Relaxed structures: CaTe

Films of CaTe with (001) faces were cut to different thicknesses. Each has the bulk's composition, and bare surfaces. The in-plane lattice was held at the bulk's, and all atoms relaxed.

The (001) surface of CaTe (Fm-3m), 9.4 Å film, relaxed in PBEsol (GPAW):
6
Lattice="4.4531 0 0 0 4.4531 0 0 0 19.2998" pbc="T T F"
Te 0 0 6.435
Ca 2.227 2.227 6.591
Ca 0 0 9.65
Te 2.227 2.227 9.65
Ca 2.227 2.227 12.709
Te 0 0 12.865

The (001) surface of CaTe (Fm-3m), 12.6 Å film, relaxed in PBEsol (GPAW):
8
Lattice="4.4531 0 0 0 4.4531 0 0 0 22.4497" pbc="T T F"
Te 0 0 6.409
Ca 2.227 2.227 6.625
Ca 0 0 9.585
Te 2.227 2.227 9.699
Te 0 0 12.751
Ca 2.227 2.227 12.864
Ca 0 0 15.825
Te 2.227 2.227 16.04

The (001) surface of CaTe (Fm-3m), 15.7 Å film, relaxed in PBEsol (GPAW):
10
Lattice="4.4531 0 0 0 4.4531 0 0 0 25.5996" pbc="T T F"
Te 0 0 6.419
Ca 2.227 2.227 6.607
Ca 0 0 9.611
Te 2.227 2.227 9.674
Te 0 0 12.8
Ca 2.227 2.227 12.8
Te 2.227 2.227 15.925
Ca 0 0 15.989
Ca 2.227 2.227 18.992
Te 0 0 19.181

The (001) surface of CaTe (Fm-3m), 18.9 Å film, relaxed in PBEsol (GPAW):
12
Lattice="4.4531 0 0 0 4.4531 0 0 0 28.7495" pbc="T T F"
Te 0 0 6.415
Ca 2.227 2.227 6.615
Ca 0 0 9.6
Te 2.227 2.227 9.685
Te 0 0 12.778
Ca 2.227 2.227 12.825
Ca 0 0 15.924
Te 2.227 2.227 15.972
Te 0 0 19.065
Ca 2.227 2.227 19.149
Ca 0 0 22.135
Te 2.227 2.227 22.335
